Relaxed structures: Ir2Rh3Co5

The amount of Fe in Ir2Rh3Co5 was varied, by putting it in place of one Co atom (site 3 of 5) in cells of 30 and 10 atoms. In each cell the atoms and the lattice relaxed.

Ir2Rh3Co5 (P3m1), spin-polarized, relaxed in LDA (SIESTA):
{"group": "P3m1", "cell": {"a": 2.61, "c": 20.356}, "sites": [["Co", "1a", 0, 0, 0.3545], ["Co", "1a", 0, 0, 0.5383], ["Co", "1c", "2/3", "1/3", 0.2633], ["Co", "1c", "2/3", "1/3", 0.4472], ["Co", "1c", "2/3", "1/3", 0.8469], ["Ir", "1a", 0, 0, 0.1641], ["Ir", "1c", "2/3", "1/3", 0.6375], ["Rh", "1a", 0, 0, 0.7473], ["Rh", "1a", 0, 0, 0.9457], ["Rh", "1c", "2/3", "1/3", 0.0551]]}

Fe substituting for Co (site 3 of 5) in Ir2Rh3Co5 (P3m1), 6.67% Fe, spin-polarized, relaxed in PBEsol (our DFT code):
{"group": "P31m", "cell": {"a": 4.549, "c": 20.651}, "sites": [["Co", "1a", 0, 0, 0.2623], ["Co", "1a", 0, 0, 0.8474], ["Co", "2b", "1/3", "2/3", 0.2618], ["Co", "2b", "1/3", "2/3", 0.4475], ["Co", "2b", "1/3", "2/3", 0.8474], ["Co", "3c", 0, 0.3344, 0.5396], ["Co", "3c", 0, 0.3348, 0.3535], ["Fe", "1a", 0, 0, 0.4481], ["Ir", "1a", 0, 0, 0.6385], ["Ir", "2b", "1/3", "2/3", 0.6394], ["Ir", "3c", 0, 0.3332, 0.1625], ["Rh", "1a", 0, 0, 0.0544], ["Rh", "2b", "1/3", "2/3", 0.0543], ["Rh", "3c", 0, 0.3331, 0.7481], ["Rh", "3c", 0, 0.3333, 0.9458]]}

Fe substituting for Co (site 3 of 5) in Ir2Rh3Co5 (P3m1), 20% Fe, spin-polarized, relaxed in PBEsol (our DFT code):
10
Lattice="2.6322 0 0 -1.3161 2.2796 0 0 0 20.6413" pbc="T T T"
Rh 1.316 0.76 1.119
Ir 0 0 3.35
Co 1.316 0.76 5.397
Co 0 0 7.29
Fe 1.316 0.76 9.242
Co 0 0 11.153
Ir 1.316 0.76 13.201
Rh 0 0 15.443
Co 1.316 0.76 17.49
Rh 0 0 19.522

Fe substituting for Co (site 3 of 5) in Ir2Rh3Co5 (P3m1), 20% Fe, spin-polarized, relaxed in LDA (SIESTA):
10
Lattice="2.6135 0 0 -1.3067 2.2633 0 0 0 20.3253" pbc="T T T"
Rh 1.307 0.754 1.122
Ir 0 0 3.338
Co 1.307 0.754 5.351
Co 0 0 7.199
Fe 1.307 0.754 9.099
Co 0 0 10.943
Ir 1.307 0.754 12.952
Rh 0 0 15.188
Co 1.307 0.754 17.212
Rh 0 0 19.222
